Na2InYIBr5 (P1)

This crystal was derived from Na2InBiI6 (R3) by replacing Bi by Sb, then replacing 83.3% of the I by Br in an ordered pattern, then replacing Sb by Y.

Structure relaxed by r2SCAN in our DFT code. Also run on that structure: the hybrid HSE06 (VASP). Relaxed separately: PBEsol (our DFT code).

Computing times, on virtual CPUs of a shared AMD EPYC server
Method | k-points | One run
r2SCAN (our DFT code) | 4×4×4 | 2.4 min on 1 CPU
PBEsol (our DFT code) | 4×4×4 | 86 s on 1 CPU
mBEEF (VASP) | 4×4×4 | not given
MS2 (GPAW) | 4×4×4 | not given
r2SCANh (VASP) | 2×2×2 | not given
HSE06 (VASP) | 2×2×2 | not given
One run is the wall time to compute the 10-atom cell from scratch, at fixed geometry with those k-points, plus any analysis of its bands, orbitals and charges, which differs between methods.

Spin-orbit coupling is left out of the properties listed below, though the crystal holds I. The formation energy's elemental references include the Br2 molecule and the I2 molecule.

The crystal is triclinic (P1). Its primitive cell in JSON:
{"lattice_angstrom": [[3.8366, 2.2542, 7.0634], [-3.6283, 2.2159, 6.9603], [0.0716, -4.3886, 6.986]], "species": ["Na", "Na", "In", "Br", "Br", "Br", "Br", "Br", "I", "Y"], "fractional": [[0.9787, 0.0002, 0.0047], [0.5232, 0.5212, 0.5055], [0.8318, 0.7806, 0.8095], [0.9442, 0.248, 0.5632], [0.2576, 0.5752, 0.9319], [0.5709, 0.9393, 0.2393], [0.1267, 0.728, 0.3665], [0.7031, 0.3741, 0.1431], [0.3715, 0.1282, 0.7419], [0.3167, 0.3295, 0.3188]]}

Band gap (eV): r2SCAN gives 3.37, HSE06 gives 3.94, PBEsol gives 2.87
Formation energy (eV/atom): r2SCAN gives −1.770, PBEsol gives −1.567
Volume per atom (Å³): r2SCAN gives 34.62, PBEsol gives 33.62
Mean static permittivity: r2SCAN gives 9.7, PBEsol gives 9.9
Bulk modulus (GPa): PBEsol gives 16

In r2SCAN the gap is indirect; the valence edge is mainly Br p and In s; the conduction edge is mainly Y d.

At 0 K, r2SCAN finds no imaginary vibration at the zone centre.